Relaxed structures: GeMoO3

In a sheet of GeMoO3, a fraction x of the Mo atoms was replaced by Si. Every composition used one cell of 10 atoms with 2 of these sites, and the atoms and the in-plane lattice relaxed.

A sheet of Ge2MoSiO6, spin-polarized, relaxed in PBEsol (GPAW):
10
Lattice="4.9394 0 0 -2.4697 4.2777 0 0 0 17.374" pbc="T T F"
Ge 2.47 1.426 6.688
O -0.747 1.557 7.667
O 1.495 2.853 7.667
O -0.748 4.146 7.667
Mo 0 0 8.687
Si 0 2.852 8.687
O 0.747 1.557 9.707
O -1.495 2.853 9.707
O 0.748 4.146 9.707
Ge 2.47 1.426 10.686

A sheet of GeSiO3, relaxed in PBEsol (GPAW):
10
Lattice="4.6587 0 0 -2.3293 4.0345 0 0 0 17.1817" pbc="T T F"
Ge 2.329 1.345 6.567
O -0.645 1.345 7.607
O 1.487 2.803 7.607
O -0.842 3.921 7.607
Si 0 0 8.591
Si 0 2.69 8.591
O 0.645 1.345 9.575
O -1.487 2.803 9.575
O 0.842 3.921 9.575
Ge 2.329 1.345 10.614
